Relaxed structures: In2GaP2Sb

In In2GaP2Sb, every Sb atom was replaced by As or Bi. Each began in the structure of In2GaP2Sb, and the atoms and the lattice relaxed within its symmetry.

In2GaP2Sb (Cm), relaxed in PBEsol:
{"group": "Cm", "cell": {"a": 13.927, "b": 4.177, "c": 5.95, "beta": 114.89}, "sites": [["Ga", "2a", 0.3458, 0, 0.3603], ["In", "2a", 0.1683, 0.5, 0.6329], ["In", "2a", 0.4848, 0.5, 0.0003], ["P", "2a", 0.3368, 0.5, 0.5625], ["P", "2a", 0.4906, 0, 0.2535], ["Sb", "2a", 0.1738, 0, 0.9405]]}

In2GaP2As (Cm), relaxed in r2SCAN:
{"group": "Cm", "cell": {"a": 13.651, "b": 4.1, "c": 5.837, "beta": 115.16}, "sites": [["As", "2a", 0.1744, 0, 0.9396], ["Ga", "2a", 0.3375, 0, 0.3409], ["In", "2a", 0.1689, 0.5, 0.6581], ["In", "2a", 0.4932, 0.5, 0.9977], ["P", "2a", 0.3344, 0.5, 0.5585], ["P", "2a", 0.4916, 0, 0.2552]]}

In2GaP2Bi (Cm), relaxed in PBEsol:
{"group": "Cm", "cell": {"a": 14.063, "b": 4.197, "c": 6.036, "beta": 114.83}, "sites": [["Bi", "2a", 0.1738, 0, 0.9429], ["Ga", "2a", 0.3498, 0, 0.3692], ["In", "2a", 0.1679, 0.5, 0.6219], ["In", "2a", 0.4806, 0.5, 0.0001], ["P", "2a", 0.3378, 0.5, 0.5636], ["P", "2a", 0.4901, 0, 0.2523]]}

In2GaP2As (Cm), held on the lattice of In2GaP2Sb, relaxed in r2SCAN:
{"group": "Cm", "cell": {"a": 13.991, "b": 4.2, "c": 5.971, "beta": 114.86}, "sites": [["As", "2a", 0.1742, 0, 0.9388], ["Ga", "2a", 0.3375, 0, 0.3394], ["In", "2a", 0.1687, 0.5, 0.6588], ["In", "2a", 0.4932, 0.5, 0.9979], ["P", "2a", 0.3344, 0.5, 0.5599], ["P", "2a", 0.4919, 0, 0.2552]]}

In2GaP2As (Cm), held on the lattice of In2GaP2Sb, relaxed in PBEsol:
{"group": "Cm", "cell": {"a": 13.93, "b": 4.179, "c": 5.947, "beta": 114.88}, "sites": [["As", "2a", 0.1741, 0, 0.9387], ["Ga", "2a", 0.3377, 0, 0.3402], ["In", "2a", 0.1687, 0.5, 0.658], ["In", "2a", 0.493, 0.5, 0.9978], ["P", "2a", 0.3344, 0.5, 0.5602], ["P", "2a", 0.4921, 0, 0.2551]]}
